Relaxed structures: WMo2S6

A uniaxial stress strained WMo2S6 along [010]. Positive strain is tensile. Indices refer to the conventional cell of the ordered crystal (Cm). On the hexagonal axes of the simpler crystal in which Mo and W aren't told apart, [010] is of the type <11-20>. The atoms and the rest of the lattice relaxed, so that the only stress is the imposed one.

WMo2S6 (Cm), -1.5% uniaxial strain along [010], relaxed in PBE+D3(BJ) (VASP):
{"group": "Cm", "cell": {"a": 12.186, "b": 3.107, "c": 9.45, "beta": 120.71}, "sites": [["Mo", "2a", 0.3333, 0, 0.6674], ["Mo", "2a", 0.4994, 0.5, 0.9997], ["S", "2a", 0.0594, 0.5, 0.8586], ["S", "2a", 0.1618, 0.5, 0.5855], ["S", "2a", 0.2264, 0, 0.1922], ["S", "2a", 0.3283, 0, 0.918], ["S", "2a", 0.3934, 0.5, 0.5259], ["S", "2a", 0.495, 0.5, 0.2519], ["W", "2a", 0.167, 0.5, 0.3348]]}

WMo2S6 (Cm), -0.75% uniaxial strain along [010], relaxed in PBE+D3(BJ) (VASP):
{"group": "Cm", "cell": {"a": 12.164, "b": 3.131, "c": 9.445, "beta": 120.79}, "sites": [["Mo", "2a", 0.3332, 0, 0.6672], ["Mo", "2a", 0.4993, 0.5, 0.9994], ["S", "2a", 0.0596, 0.5, 0.8592], ["S", "2a", 0.1617, 0.5, 0.5852], ["S", "2a", 0.2266, 0, 0.1927], ["S", "2a", 0.3282, 0, 0.9177], ["S", "2a", 0.3936, 0.5, 0.5264], ["S", "2a", 0.4949, 0.5, 0.2517], ["W", "2a", 0.1669, 0.5, 0.3345]]}

WMo2S6 (Cm), +0.75% uniaxial strain along [010], relaxed in PBE+D3(BJ) (VASP):
{"group": "Cm", "cell": {"a": 12.119, "b": 3.178, "c": 9.434, "beta": 120.94}, "sites": [["Mo", "2a", 0.333, 0, 0.6667], ["Mo", "2a", 0.499, 0.5, 0.9989], ["S", "2a", 0.06, 0.5, 0.8602], ["S", "2a", 0.1616, 0.5, 0.5846], ["S", "2a", 0.227, 0, 0.1939], ["S", "2a", 0.328, 0, 0.9172], ["S", "2a", 0.3939, 0.5, 0.5274], ["S", "2a", 0.4948, 0.5, 0.2511], ["W", "2a", 0.1666, 0.5, 0.3339]]}

WMo2S6 (Cm), +1.5% uniaxial strain along [010], relaxed in PBE+D3(BJ) (VASP):
{"group": "Cm", "cell": {"a": 12.099, "b": 3.202, "c": 9.429, "beta": 121.03}, "sites": [["Mo", "2a", 0.0011, 0, 0.0014], ["Mo", "2a", 0.1671, 0.5, 0.3335], ["S", "2a", 0.0053, 0, 0.7492], ["S", "2a", 0.1059, 0, 0.472], ["S", "2a", 0.1721, 0.5, 0.0831], ["S", "2a", 0.2728, 0.5, 0.8056], ["S", "2a", 0.3385, 0, 0.4157], ["S", "2a", 0.4397, 0, 0.1392], ["W", "2a", 0.3336, 0, 0.6664]]}

WMo2S6 (Cm), +1.5% uniaxial strain along [010], other dimensions held, relaxed in PBE+D3(BJ) (VASP):
{"group": "Cm", "cell": {"a": 12.142, "b": 3.202, "c": 9.439, "beta": 120.86}, "sites": [["Mo", "2a", 0.001, 0, 0.0013], ["Mo", "2a", 0.167, 0.5, 0.3334], ["S", "2a", 0.0044, 0, 0.7485], ["S", "2a", 0.1067, 0, 0.4728], ["S", "2a", 0.1713, 0.5, 0.0825], ["S", "2a", 0.2737, 0.5, 0.8063], ["S", "2a", 0.3377, 0, 0.4151], ["S", "2a", 0.4406, 0, 0.1399], ["W", "2a", 0.3335, 0, 0.6662]]}
